Computed properties of HfZr4N5 (R-3m)

The starting structure is that of ZrN (Fm-3m), with 1/5 of the Zr replaced by Hf in one ordered arrangement.

How was it computed?
VASP relaxed the cell in PBEsol, with PBE PAW potentials (N, Zr_sv, Hf_pv), a 520 eV cutoff, Gaussian smearing of 0.1 eV. A copy was also relaxed with the machine-learned potential PET-OMat-S.

Computing times, on virtual CPUs of a shared server
Method | k-points | One run
PBEsol (VASP) | 11×11×11 | 3.8 min on 6 CPUs
r2SCAN (VASP) | 11×11×11 | 8.8 min on 16 CPUs
PET-OMat-S | n/a | under 1 s on 1 CPU
One run is the wall time to compute the 10-atom cell from scratch, at fixed geometry with those k-points, plus any analysis of its bands, orbitals and charges, which differs between methods.

The density of states is a broadened average over interpolated bands, and can be 20% or more from the value at the Fermi level itself.

Where are the atoms?
{"space_group": "R-3m (No. 166, hexagonal axes)", "abc_angstrom": [3.212, 3.212, 39.344], "angles": [90, 90, 120], "sites": [["N", "6c", 0, 0, 0.0998], ["N", "3b", 0, 0, 0.5], ["N", "6c", 0, 0, 0.3015], ["Zr", "6c", 0, 0, 0.2003], ["Zr", "6c", 0, 0, 0.3999], ["Hf", "3a", 0, 0, 0]]}

What does the calculation predict?
Formation energy (eV/atom): PBEsol gives −1.975, PET-OMat-S gives −1.818
Bulk modulus (GPa): PET-OMat-S gives 239
Density of states within 0.4 eV of E_F (states/eV per atom): PBEsol gives 0.32

What is known of its stability?
At 0 K, PET-OMat-S finds no imaginary vibration in a supercell of 40 atoms.